Relaxed structures: URh2Ge2

In URh2Ge2, one Ge atom in 12 (5-fold site) was replaced by As or Sn. All runs used one cell of 30 atoms, in which the atoms and the lattice relaxed.

URh2Ge2 (Cmme), spin-polarized, not the ground state, relaxed in PBEsol:
{"group": "Cmme", "cell": {"a": 5.835, "b": 5.84, "c": 10.01}, "sites": [["Ge", "4b", 0.25, 0, 0.5], ["Ge", "4g", 0, 0.25, 0.8671], ["Rh", "4a", 0.25, 0, 0], ["Rh", "4g", 0, 0.25, 0.6301], ["U", "4g", 0, 0.25, 0.2553]]}

As substituting for Ge (5-fold site) in URh2Ge2 (Cmme), 1 in 12, spin-polarized, not the ground state, relaxed in PBEsol:
{"group": "Cmm2", "cell": {"a": 5.822, "b": 17.446, "c": 10.051}, "sites": [["As", "2a", 0, 0, 0.8627], ["Ge", "2b", 0, 0.5, 0.1342], ["Ge", "4c", 0.25, 0.25, 0.5006], ["Ge", "4e", 0, 0.1668, 0.1337], ["Ge", "4e", 0, 0.3338, 0.8675], ["Ge", "8f", 0.2498, 0.4162, 0.4997], ["Rh", "2a", 0, 0, 0.628], ["Rh", "2b", 0, 0.5, 0.3699], ["Rh", "4c", 0.25, 0.25, 0], ["Rh", "4e", 0, 0.1672, 0.3695], ["Rh", "4e", 0, 0.3333, 0.6316], ["Rh", "8f", 0.2483, 0.0827, 0.0001], ["U", "2a", 0, 0, 0.2563], ["U", "2b", 0, 0.5, 0.7461], ["U", "4e", 0, 0.1671, 0.7461], ["U", "4e", 0, 0.3337, 0.2528]]}

Sn substituting for Ge (5-fold site) in URh2Ge2 (Cmme), 1 in 12, spin-polarized, not the ground state, relaxed in PBEsol:
{"group": "Cmm2", "cell": {"a": 5.876, "b": 17.615, "c": 10.054}, "sites": [["Ge", "2b", 0, 0.5, 0.1385], ["Ge", "4c", 0.25, 0.25, 0.4993], ["Ge", "4e", 0, 0.169, 0.1333], ["Ge", "4e", 0, 0.3363, 0.8692], ["Ge", "8f", 0.2485, 0.4138, 0.4967], ["Rh", "2a", 0, 0, 0.6118], ["Rh", "2b", 0, 0.5, 0.3744], ["Rh", "4c", 0.25, 0.25, 0.9972], ["Rh", "4e", 0, 0.1688, 0.3691], ["Rh", "4e", 0, 0.3322, 0.632], ["Rh", "8f", 0.2448, 0.4146, 0.0113], ["Sn", "2a", 0, 0, 0.862], ["U", "2a", 0, 0, 0.2559], ["U", "2b", 0, 0.5, 0.7317], ["U", "4e", 0, 0.1725, 0.7426], ["U", "4e", 0, 0.3338, 0.2542]]}
